Relaxed structures: YPt9Ga2

One point defect at a time was put into YPt9Ga2: Ga vacancy; H interstitial. The perfect cell has 24 atoms. Its lattice was held, and the atoms relaxed.

YPt9Ga2 (P4/mmm), relaxed in r2SCAN:
{"group": "P4/mmm", "cell": {"a": 3.99, "c": 11.829}, "sites": [["Ga", "2g", 0, 0, 0.34], ["Pt", "1c", 0.5, 0.5, 0], ["Pt", "2e", 0, 0.5, 0.5], ["Pt", "2h", 0.5, 0.5, 0.3398], ["Pt", "4i", 0, 0.5, 0.1796], ["Y", "1a", 0, 0, 0]]}

YPt9Ga2 (P4/mmm), relaxed in PBEsol:
{"group": "P4/mmm", "cell": {"a": 3.966, "c": 11.761}, "sites": [["Ga", "2g", 0, 0, 0.339], ["Pt", "1c", 0.5, 0.5, 0], ["Pt", "2e", 0, 0.5, 0.5], ["Pt", "2h", 0.5, 0.5, 0.3393], ["Pt", "4i", 0, 0.5, 0.1783], ["Y", "1a", 0, 0, 0]]}

A neutral Ga vacancy in YPt9Ga2 (P4/mmm), 24-atom cell, relaxed in r2SCAN:
{"group": "I4mm", "cell": {"a": 5.642, "c": 23.659}, "sites": [["Ga", "2a", 0, 0, 0.3257], ["Ga", "2a", 0, 0, 0.6702], ["Ga", "2a", 0, 0, 0.8272], ["Pt", "4b", 0, 0.5, 0.0005], ["Pt", "4b", 0, 0.5, 0.1698], ["Pt", "4b", 0, 0.5, 0.33], ["Pt", "8c", 0.247, 0.247, 0.092], ["Pt", "8c", 0.2494, 0.2494, 0.4102], ["Pt", "8c", 0.2495, 0.2495, 0.2486], ["Y", "2a", 0, 0, 0.0007], ["Y", "2a", 0, 0, 0.5028]]}

A neutral Ga vacancy in YPt9Ga2 (P4/mmm), 24-atom cell, relaxed in PBEsol:
{"group": "I4mm", "cell": {"a": 5.609, "c": 23.522}, "sites": [["Ga", "2a", 0, 0, 0.3269], ["Ga", "2a", 0, 0, 0.6697], ["Ga", "2a", 0, 0, 0.8272], ["Pt", "4b", 0, 0.5, 0.0005], ["Pt", "4b", 0, 0.5, 0.1695], ["Pt", "4b", 0, 0.5, 0.3301], ["Pt", "8c", 0.2468, 0.2468, 0.0915], ["Pt", "8c", 0.2489, 0.2489, 0.2484], ["Pt", "8c", 0.2497, 0.2497, 0.4108], ["Y", "2a", 0, 0, 0.0008], ["Y", "2a", 0, 0, 0.5027]]}

A neutral H interstitial in YPt9Ga2 (P4/mmm), 24-atom cell, relaxed in r2SCAN:
25
Lattice="-3.9898 3.9898 0 -3.9898 -3.9898 0 3.9898 0 11.8293" pbc="T T T"
Y -3.926 -0.083 0.017
Y -0.023 -0.012 0.029
Pt -1.996 1.971 0.032
H -2.612 -1.39 1.425
Pt -5.969 -0.047 2.078
Pt -3.97 1.953 2.093
Pt -4.026 -2.055 2.285
Pt -1.961 0.013 2.304
Pt -1.866 -2.174 4.079
Ga 0.046 -0.064 4.101
Ga -4.001 -0.021 4.095
Pt -2.109 2.105 4.091
Pt -3.974 -2.033 5.839
Pt -1.972 -0.042 5.813
Pt 2.006 -0.044 6.122
Pt -3.974 1.943 6.096
Pt -2.067 -1.931 7.84
Pt -1.879 1.832 7.847
Ga -3.948 -0.066 7.858
Ga 0 -0.037 7.859
Pt 0.02 -2.049 9.68
Pt 2.02 -0.048 9.669
Pt -1.971 -0.064 9.792
Pt 0.035 1.942 9.78
Pt -1.921 1.889 11.767

A neutral H interstitial in YPt9Ga2 (P4/mmm), 24-atom cell, relaxed in PBEsol:
25
Lattice="-3.9662 3.9662 0 -3.9662 -3.9662 0 3.9662 0 11.7612" pbc="T T T"
Y -3.901 -0.086 0.026
Y -0.019 -0.016 0.029
Pt -1.981 1.957 0.033
H -2.561 -1.416 1.425
Pt -5.939 -0.04 2.062
Pt -3.953 1.947 2.076
Pt -4.01 -2.038 2.25
Pt -1.954 0.022 2.268
Pt -1.878 -2.136 4.049
Ga 0.04 -0.061 4.068
Ga -3.98 -0.018 4.06
Pt -2.085 2.081 4.063
Pt -1.966 -0.039 5.804
Pt 0.012 1.944 5.827
Pt -3.954 1.937 6.039
Pt 1.995 -0.04 6.063
Pt -2.039 -1.938 7.801
Ga -3.927 -0.064 7.819
Ga 0.002 -0.036 7.821
Pt -1.887 1.841 7.809
Pt 0.02 -2.039 9.647
Pt 2.01 -0.049 9.637
Pt -1.957 -0.067 9.738
Pt 0.038 1.928 9.728
Pt -1.907 1.875 11.688
